In7Ag (P-6m2)

In7Ag was modelled from Al (P63/mmc) by replacing Al by Ag, then replacing 87.5% of the Ag by In in an ordered pattern.

The geometry is from r2SCAN (our DFT code, 500 eV cutoff) under symmetry constraints. Values from the hybrid HSE06 (our DFT code), PBEsol (VASP) and the machine-learned potential PET-OMat-S follow a separate relaxation.

Computing times, on virtual CPUs of a shared AMD EPYC server
Method | k-points | One run
r2SCAN (our DFT code) | 8×8×8 | 1.7 min on 1 CPU
PBEsol (VASP) | 8×8×8 | not given
r2SCAN+SOC (our DFT code) | 8×8×8 | 2.7 min on 2 CPUs
HSE06 (our DFT code) | 7×7×7 | 78 s on 12 CPUs
HSE03 (our DFT code) | 7×7×7 | 68 s on 12 CPUs
PET-OMat-S | n/a | under 1 s on 1 CPU
One run is the wall time to compute the 8-atom cell from scratch, at fixed geometry with those k-points, plus any analysis of its bands, orbitals and charges, which differs between methods.

A machine-learned potential finds that this structure, once disturbed, distorts and gains at least 15 meV per atom. HSE06 tends to make a metal's bands too wide and its moments too large, so a GGA is often nearer to measurement. The density of states is a broadened average over interpolated bands, and can be 20% or more from the value at the Fermi level itself.

Formation energy (eV/atom): r2SCAN gives 0.056, HSE06 gives 0.035, PBEsol gives 0.050, PET-OMat-S gives 0.028
Volume per atom (Å³): r2SCAN gives 25.13, HSE06 gives 25.59, PBEsol gives 24.39, PET-OMat-S gives 26.34
Density of states within 0.4 eV of E_F (states/eV per atom): r2SCAN gives 0.43, HSE06 gives 0.38, PBEsol gives 0.44

It has no band gap in r2SCAN, and the states at the Fermi level are mainly In p and In s. It has none in HSE06 or HSE03 either.

At 0 K, PET-OMat-S finds a vibration that is very soft or unstable. In r2SCAN it is unstable against its elements.

The crystal is hexagonal (P-6m2). Its primitive cell in POSCAR format:
In7Ag
1.0
0 0 5.2613
6.6428 0 0
-3.3214 5.7528 0
In Ag
7 1
Direct
0.25 0.1725 0.3451
0.25 0.1725 0.8275
0.25 0.6667 0.3333
0.25 0.6549 0.8275
0.75 0.3315 0.1657
0.75 0.8343 0.1657
0.75 0.8343 0.6685
0.75 0.3333 0.6667